Crystal record: Ti4Mn3Ru (Pmmm)

Ti4Mn3Ru was built from V4Mn3Ru (Pmmm) by replacing V by Ti.

The geometry is from r2SCAN (VASP, 500 eV cutoff) under symmetry constraints. Values from PBEsol (VASP), the machine-learned potential MACE-MPA-0 and MS-PBEl (VASP) follow a separate relaxation.

Computing times, on virtual CPUs of a shared Intel Xeon server
Method | k-points | One run
r2SCAN (VASP) | 13×9×5 | 5.2 min on 16 CPUs
PBEsol (VASP) | 13×9×5 | 3.3 min on 8 CPUs
MS-PBEl (VASP) | 13×9×5 | 3.9 min on 16 CPUs
MACE-MPA-0 | n/a | under 1 s on 1 CPU
One run is the wall time to compute the 8-atom cell from scratch, at fixed geometry with those k-points, plus any analysis of its bands, orbitals and charges, which differs between methods.

r2SCAN tends to overstate a metal's moments. The formation energy's elemental references include antiferromagnetic fcc Mn. MS-PBEl is a meta-GGA “made simple”, meant for molecules on metals. The density of states is a broadened average over interpolated bands, and can be 20% or more from the value at the Fermi level itself. The spins were started parallel, and another order may lie lower.

{"space_group": "Pmmm (No. 47)", "abc_angstrom": [3.048, 4.287, 8.624], "angles": [90, 90, 90], "sites": [["Ti", "1a", 0, 0, 0], ["Ti", "1c", 0, 0, 0.5], ["Ti", "2r", 0, 0.5, 0.25], ["Mn", "1f", 0.5, 0.5, 0], ["Mn", "2s", 0.5, 0, 0.244], ["Ru", "1h", 0.5, 0.5, 0.5]]}

Formation energy (eV/atom): PBEsol gives −0.406, MACE-MPA-0 gives −0.402, MS-PBEl gives −0.388
Spin moment per atom (μB): PBEsol gives 0.20, MS-PBEl gives 0.24
Volume per atom (Å³): PBEsol gives 13.12, MACE-MPA-0 gives 13.65, MS-PBEl gives 13.61
Bulk modulus (GPa): MACE-MPA-0 gives 171
Density of states at E_F (states/eV per atom): PBEsol gives 0.92, MS-PBEl gives 0.82

At 0 K, MACE-MPA-0 finds no imaginary vibration in a supercell of 64 atoms.